Relaxed structures: CaLaCuTe3

In CaLaCuTe3, one Cu atom in 6 was replaced by Li or Hg. All runs used one cell of 36 atoms, in which the atoms and the lattice relaxed.

CaLaCuTe3 (Cmcm), relaxed in r2SCAN:
{"group": "Cmcm", "cell": {"a": 4.355, "b": 14.227, "c": 11.962}, "sites": [["Ca", "4c", 0, 0.2417, 0.25], ["Cu", "4c", 0, 0.4739, 0.75], ["La", "4a", 0, 0, 0], ["Te", "4c", 0, 0.0862, 0.75], ["Te", "8f", 0, 0.3527, 0.5837]]}

CaLaCuTe3 (Cmcm), relaxed in PBEsol:
{"group": "Cmcm", "cell": {"a": 4.29, "b": 13.963, "c": 11.721}, "sites": [["Ca", "4c", 0, 0.2427, 0.25], ["Cu", "4c", 0, 0.4731, 0.75], ["La", "4a", 0, 0, 0], ["Te", "4c", 0, 0.0859, 0.75], ["Te", "8f", 0, 0.3498, 0.582]]}

CaLaCuTe3 (Cmcm), relaxed in r2SCAN+D4:
{"group": "Cmcm", "cell": {"a": 4.337, "b": 14.14, "c": 11.892}, "sites": [["Ca", "4c", 0, 0.2423, 0.25], ["Cu", "4c", 0, 0.4733, 0.75], ["La", "4a", 0, 0, 0], ["Te", "4c", 0, 0.0862, 0.75], ["Te", "8f", 0, 0.3515, 0.5829]]}

Li substituting for Cu in CaLaCuTe3 (Cmcm), 1 in 6, relaxed in r2SCAN:
{"group": "Amm2", "cell": {"a": 11.976, "b": 13.116, "c": 14.251}, "sites": [["Ca", "2a", 0, 0, 0.574], ["Ca", "2b", 0.5, 0, 0.0906], ["Ca", "4d", 0, 0.1651, 0.0743], ["Ca", "4e", 0.5, 0.1661, 0.5925], ["Cu", "2b", 0.5, 0, 0.8089], ["Cu", "4d", 0, 0.165, 0.3603], ["Cu", "4e", 0.5, 0.1665, 0.3083], ["La", "4c", 0.25, 0, 0.3334], ["La", "8f", 0.2519, 0.1687, 0.8337], ["Li", "2a", 0, 0, 0.8523], ["Te", "2a", 0, 0, 0.2475], ["Te", "2b", 0.5, 0, 0.4204], ["Te", "4c", 0.1704, 0, 0.9804], ["Te", "4c", 0.3338, 0, 0.688], ["Te", "4d", 0, 0.1733, 0.7435], ["Te", "4e", 0.5, 0.1673, 0.9204], ["Te", "8f", 0.1666, 0.1662, 0.4807], ["Te", "8f", 0.3347, 0.1663, 0.1866]]}

Li substituting for Cu in CaLaCuTe3 (Cmcm), 1 in 6, relaxed in PBEsol:
{"group": "Amm2", "cell": {"a": 11.731, "b": 12.924, "c": 13.99}, "sites": [["Ca", "2a", 0, 0, 0.5755], ["Ca", "2b", 0.5, 0, 0.0892], ["Ca", "4d", 0, 0.1647, 0.0745], ["Ca", "4e", 0.5, 0.1662, 0.5917], ["Cu", "2b", 0.5, 0, 0.8086], ["Cu", "4d", 0, 0.1648, 0.3616], ["Cu", "4e", 0.5, 0.1665, 0.3075], ["La", "4c", 0.25, 0, 0.3336], ["La", "8f", 0.2519, 0.1691, 0.8333], ["Li", "2a", 0, 0, 0.8531], ["Te", "2a", 0, 0, 0.2479], ["Te", "2b", 0.5, 0, 0.4201], ["Te", "4c", 0.1727, 0, 0.9828], ["Te", "4c", 0.3322, 0, 0.6854], ["Te", "4d", 0, 0.1741, 0.7437], ["Te", "4e", 0.5, 0.1675, 0.9201], ["Te", "8f", 0.1685, 0.1661, 0.4839], ["Te", "8f", 0.3332, 0.166, 0.1837]]}

Li substituting for Cu in CaLaCuTe3 (Cmcm), 1 in 6, relaxed in r2SCAN+D4:
{"group": "Amm2", "cell": {"a": 11.906, "b": 13.061, "c": 14.168}, "sites": [["Ca", "2a", 0, 0, 0.5748], ["Ca", "2b", 0.5, 0, 0.09], ["Ca", "4d", 0, 0.1651, 0.0748], ["Ca", "4e", 0.5, 0.1662, 0.5919], ["Cu", "2b", 0.5, 0, 0.8082], ["Cu", "4d", 0, 0.1651, 0.361], ["Cu", "4e", 0.5, 0.1665, 0.3076], ["La", "4c", 0.25, 0, 0.3334], ["La", "8f", 0.2519, 0.1687, 0.8336], ["Li", "2a", 0, 0, 0.8531], ["Te", "2a", 0, 0, 0.2475], ["Te", "2b", 0.5, 0, 0.4203], ["Te", "4c", 0.171, 0, 0.9813], ["Te", "4c", 0.333, 0, 0.6868], ["Te", "4d", 0, 0.1731, 0.7437], ["Te", "4e", 0.5, 0.1673, 0.9204], ["Te", "8f", 0.1674, 0.1662, 0.4819], ["Te", "8f", 0.334, 0.1663, 0.1855]]}

Hg substituting for Cu in CaLaCuTe3 (Cmcm), 1 in 6, relaxed in r2SCAN:
{"group": "Amm2", "cell": {"a": 11.966, "b": 13.049, "c": 14.384}, "sites": [["Ca", "2a", 0, 0, 0.5683], ["Ca", "2b", 0.5, 0, 0.094], ["Ca", "4d", 0, 0.1644, 0.0701], ["Ca", "4e", 0.5, 0.1661, 0.5932], ["Cu", "2b", 0.5, 0, 0.808], ["Cu", "4d", 0, 0.1626, 0.3613], ["Cu", "4e", 0.5, 0.1667, 0.3083], ["Hg", "2a", 0, 0, 0.8561], ["La", "4c", 0.2502, 0, 0.3343], ["La", "8f", 0.2536, 0.1692, 0.8322], ["Te", "2a", 0, 0, 0.2474], ["Te", "2b", 0.5, 0, 0.4199], ["Te", "4c", 0.1786, 0, 0.9879], ["Te", "4c", 0.3339, 0, 0.6874], ["Te", "4d", 0, 0.1793, 0.742], ["Te", "4e", 0.5, 0.1669, 0.9196], ["Te", "8f", 0.1664, 0.1676, 0.4807], ["Te", "8f", 0.3351, 0.1658, 0.1865]]}

Hg substituting for Cu in CaLaCuTe3 (Cmcm), 1 in 6, relaxed in PBEsol:
{"group": "Amm2", "cell": {"a": 11.718, "b": 12.837, "c": 14.13}, "sites": [["Ca", "2a", 0, 0, 0.5709], ["Ca", "2b", 0.5, 0, 0.0924], ["Ca", "4d", 0, 0.1638, 0.0702], ["Ca", "4e", 0.5, 0.1663, 0.5919], ["Cu", "2b", 0.5, 0, 0.8069], ["Cu", "4d", 0, 0.1625, 0.3631], ["Cu", "4e", 0.5, 0.1666, 0.307], ["Hg", "2a", 0, 0, 0.8588], ["La", "4c", 0.25, 0, 0.3345], ["La", "8f", 0.2532, 0.1693, 0.8319], ["Te", "2a", 0, 0, 0.2476], ["Te", "2b", 0.5, 0, 0.4194], ["Te", "4c", 0.1819, 0, 0.9909], ["Te", "4c", 0.3322, 0, 0.6844], ["Te", "4d", 0, 0.1797, 0.7424], ["Te", "4e", 0.5, 0.1669, 0.919], ["Te", "8f", 0.1685, 0.1677, 0.484], ["Te", "8f", 0.3332, 0.1655, 0.1834]]}

Hg substituting for Cu in CaLaCuTe3 (Cmcm), 1 in 6, relaxed in r2SCAN+D4:
{"group": "Amm2", "cell": {"a": 11.891, "b": 12.991, "c": 14.298}, "sites": [["Ca", "2a", 0, 0, 0.5698], ["Ca", "2b", 0.5, 0, 0.0931], ["Ca", "4d", 0, 0.1642, 0.0707], ["Ca", "4e", 0.5, 0.1663, 0.5921], ["Cu", "2b", 0.5, 0, 0.8072], ["Cu", "4d", 0, 0.1628, 0.3621], ["Cu", "4e", 0.5, 0.1667, 0.3076], ["Hg", "2a", 0, 0, 0.8575], ["La", "4c", 0.2502, 0, 0.3344], ["La", "8f", 0.2534, 0.1692, 0.8321], ["Te", "2a", 0, 0, 0.2473], ["Te", "2b", 0.5, 0, 0.42], ["Te", "4c", 0.1797, 0, 0.9892], ["Te", "4c", 0.333, 0, 0.6861], ["Te", "4d", 0, 0.179, 0.7419], ["Te", "4e", 0.5, 0.1668, 0.9196], ["Te", "8f", 0.1673, 0.1677, 0.4819], ["Te", "8f", 0.3343, 0.1657, 0.1854]]}
